Relaxed structures: SrSnF6

In SrSnF6, a fraction x of the Sn atoms was replaced by Ge. Every composition used one cell of 24 atoms with 3 of these sites, and the atoms and the lattice relaxed.

SrSnF6 (P312), relaxed in HSE06 (VASP):
{"group": "P312", "cell": {"a": 5.549, "c": 5.306}, "sites": [["F", "6l", 0.0537, 0.3722, 0.2799], ["Sn", "1d", "1/3", "2/3", 0.5], ["Sr", "1a", 0, 0, 0]]}

SrSnF6 (P312), relaxed in PBEsol (GPAW):
{"group": "P312", "cell": {"a": 5.485, "c": 5.279}, "sites": [["F", "6l", 0.3703, 0.0476, 0.7211], ["Sn", "1f", "2/3", "1/3", 0.5], ["Sr", "1a", 0, 0, 0]]}

SrSnF6 (P312), relaxed in GAM (VASP):
{"group": "P312", "cell": {"a": 5.559, "c": 5.355}, "sites": [["F", "6l", 0.3705, 0.0488, 0.7205], ["Sn", "1f", "2/3", "1/3", 0.5], ["Sr", "1a", 0, 0, 0]]}

Sr3Sn2GeF18 (R32), relaxed in PBEsol (GPAW):
{"group": "R32", "cell": {"a": 9.377, "c": 15.533}, "sites": [["F", "18f", 0.0716, 0.8743, 0.4083], ["F", "18f", 0.0736, 0.1925, 0.7408], ["F", "18f", 0.0876, 0.9057, 0.0689], ["Ge", "3a", 0, 0, 0], ["Sn", "6c", 0, 0, 0.3365], ["Sr", "9e", 0, 0.6414, 0.5]]}

Sr3Sn2GeF18 (R32), relaxed in GAM (VASP):
{"group": "R32", "cell": {"a": 9.508, "c": 15.77}, "sites": [["F", "18f", 0.0739, 0.877, 0.4088], ["F", "18f", 0.0776, 0.1927, 0.7398], ["F", "18f", 0.0856, 0.9052, 0.0684], ["Ge", "3a", 0, 0, 0], ["Sn", "6c", 0, 0, 0.337], ["Sr", "9e", 0, 0.6432, 0.5]]}

Sr3SnGe2F18 (R32), relaxed in PBEsol (GPAW):
{"group": "R32", "cell": {"a": 9.328, "c": 15.073}, "sites": [["F", "18f", 0.0191, 0.848, 0.7335], ["F", "18f", 0.0191, 0.1635, 0.4071], ["F", "18f", 0.0899, 0.8926, 0.0769], ["Ge", "6c", 0, 0, 0.3312], ["Sn", "3a", 0, 0, 0], ["Sr", "9e", 0, 0.7231, 0.5]]}

Sr3SnGe2F18 (R32), relaxed in r2SCAN (VASP):
{"group": "R32", "cell": {"a": 9.332, "c": 15.067}, "sites": [["F", "18f", 0.0166, 0.1614, 0.9066], ["F", "18f", 0.0167, 0.8477, 0.2331], ["F", "18f", 0.0912, 0.8938, 0.5769], ["Ge", "6c", 0, 0, 0.1691], ["Sn", "3b", 0, 0, 0.5], ["Sr", "9d", 0, 0.7243, 0]]}

Sr3SnGe2F18 (R32), relaxed in GAM (VASP):
{"group": "R32", "cell": {"a": 9.434, "c": 15.325}, "sites": [["F", "18f", 0.0257, 0.8537, 0.2343], ["F", "18f", 0.0268, 0.166, 0.9054], ["F", "18f", 0.0914, 0.8938, 0.5763], ["Ge", "6c", 0, 0, 0.1698], ["Sn", "3b", 0, 0, 0.5], ["Sr", "9d", 0, 0.7188, 0]]}

SrGeF6 (P312), relaxed in HSE06 (VASP):
{"group": "P312", "cell": {"a": 5.356, "c": 5.046}, "sites": [["F", "6l", 0.062, 0.3909, 0.2918], ["Ge", "1d", "1/3", "2/3", 0.5], ["Sr", "1a", 0, 0, 0]]}

SrGeF6 (P312), relaxed in PBEsol (GPAW):
{"group": "P312", "cell": {"a": 5.319, "c": 5.032}, "sites": [["F", "6l", 0.3879, 0.0558, 0.7104], ["Ge", "1f", "2/3", "1/3", 0.5], ["Sr", "1a", 0, 0, 0]]}

SrGeF6 (P312), relaxed in r2SCAN (VASP):
{"group": "P312", "cell": {"a": 5.282, "c": 5.064}, "sites": [["F", "6l", 0.3891, 0.0548, 0.708], ["Ge", "1f", "2/3", "1/3", 0.5], ["Sr", "1a", 0, 0, 0]]}

SrGeF6 (P312), relaxed in GAM (VASP):
{"group": "P312", "cell": {"a": 5.379, "c": 5.101}, "sites": [["F", "6l", 0.0582, 0.3889, 0.291], ["Ge", "1d", "1/3", "2/3", 0.5], ["Sr", "1a", 0, 0, 0]]}
